ScMn2Ga4 (I4/mmm)

The starting structure is a calculated one from the Alexandria database (agm002184568).

Structure relaxed by r2SCAN in our DFT code. Relaxed separately: the hybrid HSE06 (our DFT code) and PBEsol (our DFT code).

Computing times, on virtual CPUs of a shared AMD EPYC server
Method | k-points | One run
r2SCAN (our DFT code) | 9×9×9 | 1.9 min on 1 CPU
PBEsol (our DFT code) | 9×9×9 | 61 s on 1 CPU
MS-B86bl (VASP) | 9×9×9 | not given
r2SCAN+rVV10 (our DFT code) | 9×9×9 | 90 s on 1 CPU
HSE06 (our DFT code) | 7×7×7 | 65 s on 8 CPUs
HISS (our DFT code) | 7×7×7 | 1.8 min on 12 CPUs
PBEsol+DMFT (w2dynamics) | 10×10×10 | not given
One run is the wall time to compute the 7-atom cell from scratch, at fixed geometry with those k-points, plus any analysis of its bands, orbitals and charges, which differs between methods. DMFT's k-points and times are for primitive cells, which can have fewer atoms, and one run covers its bands and all the iterations of its loop.

r2SCAN tends to overstate a metal's moments. The formation energy's elemental references include antiferromagnetic fcc Mn. HSE06 tends to make a metal's bands too wide and its moments too large, so a GGA is often nearer to measurement. The density of states is a broadened average over interpolated bands, and can be 20% or more from the value at the Fermi level itself. Bulk ScMn2Ga4 was computed with parallel spins. At its relaxed geometry under PBEsol, the lower of two antiparallel starts ends within 15 meV per magnetic atom, so the true order is left open. That test may not hold for r2SCAN, which finds much larger moments.

Tetragonal, I4/mmm (No. 139), with a = 6.459 Å, c = 5.225 Å
Sc 2a (0, 0, 0)
Mn 4d (0, 1/2, 1/4)
Ga 8h (0.301, 0.301, 0)

Property | Method and value
Formation energy (eV/atom) | r2SCAN gives −0.378, PBEsol gives −0.348
Spin moment per atom (μB) | r2SCAN gives 0.81, HSE06 gives 1.02, PBEsol gives 0.50
Volume per atom (Å³) | r2SCAN gives 15.57, PBEsol gives 14.40
Bulk modulus (GPa) | r2SCAN gives 74, PBEsol gives 118
Density of states at E_F (states/eV per atom) | r2SCAN gives 0.56, HSE06 gives 0.44, PBEsol gives 0.53
Shear modulus (GPa) | r2SCAN gives 56, PBEsol gives 67

It has no band gap in r2SCAN, and the states at the Fermi level are mainly Mn d and Sc d. It has none in HSE06 or HISS either. Dynamical mean-field theory (PBEsol+DMFT in w2dynamics; U = 6 eV and J = 0.76 eV on Mn d) describes the paramagnet at 600 K. Such results depend on U and J. The paramagnet is a bad metal, in which d electrons of Mn scatter too strongly to form quasiparticles, so it has no mass enhancement. It has unscreened d moments of up to 2.4 μB.

At 0 K, PBEsol finds no imaginary vibration at the zone centre.